Relaxed structures: TiCu2In

One point defect at a time was put into TiCu2In: Cu-on-Ti antisite; Ti-on-Cu antisite; Cu-on-In antisite. The perfect cell has 32 atoms. Its lattice was held, and the atoms relaxed.

A neutral Cu-on-Ti antisite in TiCu2In (Fm-3m), 32-atom cell, relaxed in r2SCAN (VASP):
{"group": "Fm-3m", "cell": {"a": 12.41}, "sites": [["Cu", "4a", 0, 0, 0], ["Cu", "32f", 0.1228, 0.1228, 0.1228], ["Cu", "32f", 0.1252, 0.1252, 0.3748], ["In", "8c", 0.25, 0.25, 0.25], ["In", "24e", 0, 0, 0.2492], ["Ti", "4b", 0, 0, 0.5], ["Ti", "24d", 0, 0.25, 0.25]]}

A neutral Cu-on-Ti antisite in TiCu2In (Fm-3m), 32-atom cell, relaxed in PBEsol (Quantum ESPRESSO):
{"group": "Fm-3m", "cell": {"a": 12.307}, "sites": [["Cu", "4a", 0, 0, 0], ["Cu", "32f", 0.1229, 0.1229, 0.1229], ["Cu", "32f", 0.1252, 0.1252, 0.3748], ["In", "8c", 0.25, 0.25, 0.25], ["In", "24e", 0, 0, 0.2493], ["Ti", "4b", 0, 0, 0.5], ["Ti", "24d", 0, 0.25, 0.25]]}

A neutral Ti-on-Cu antisite in TiCu2In (Fm-3m), 32-atom cell, relaxed in r2SCAN (VASP):
{"group": "F-43m", "cell": {"a": 12.41}, "sites": [["Cu", "4b", 0, 0, 0.5], ["Cu", "4c", 0.25, 0.25, 0.25], ["Cu", "4d", 0.25, 0.25, 0.75], ["Cu", "24f", 0, 0, 0.2448], ["Cu", "24g", 0.0001, 0.25, 0.25], ["In", "16e", 0.1242, 0.1242, 0.3758], ["In", "16e", 0.1276, 0.1276, 0.8724], ["Ti", "4a", 0, 0, 0], ["Ti", "16e", 0.124, 0.124, 0.624], ["Ti", "16e", 0.1273, 0.1273, 0.1273]]}

A neutral Ti-on-Cu antisite in TiCu2In (Fm-3m), 32-atom cell, relaxed in PBEsol (Quantum ESPRESSO):
{"group": "F-43m", "cell": {"a": 12.307}, "sites": [["Cu", "4b", 0, 0, 0.5], ["Cu", "4c", 0.25, 0.25, 0.25], ["Cu", "4d", 0.25, 0.25, 0.75], ["Cu", "24f", 0, 0, 0.2445], ["Cu", "24g", 0.0004, 0.25, 0.25], ["In", "16e", 0.1242, 0.1242, 0.3758], ["In", "16e", 0.1277, 0.1277, 0.8723], ["Ti", "4a", 0, 0, 0], ["Ti", "16e", 0.124, 0.124, 0.624], ["Ti", "16e", 0.1269, 0.1269, 0.1269]]}

A neutral Cu-on-In antisite in TiCu2In (Fm-3m), 32-atom cell, relaxed in r2SCAN (VASP):
{"group": "Fm-3m", "cell": {"a": 12.41}, "sites": [["Cu", "4b", 0, 0, 0.5], ["Cu", "32f", 0.1181, 0.1181, 0.3819], ["Cu", "32f", 0.1249, 0.1249, 0.1249], ["In", "4a", 0, 0, 0], ["In", "24d", 0, 0.25, 0.25], ["Ti", "8c", 0.25, 0.25, 0.25], ["Ti", "24e", 0, 0, 0.2509]]}

A neutral Cu-on-In antisite in TiCu2In (Fm-3m), 32-atom cell, relaxed in PBEsol (Quantum ESPRESSO):
{"group": "Fm-3m", "cell": {"a": 12.307}, "sites": [["Cu", "4b", 0, 0, 0.5], ["Cu", "32f", 0.1182, 0.1182, 0.3818], ["Cu", "32f", 0.1249, 0.1249, 0.1249], ["In", "4a", 0, 0, 0], ["In", "24d", 0, 0.25, 0.25], ["Ti", "8c", 0.25, 0.25, 0.25], ["Ti", "24e", 0, 0, 0.2507]]}
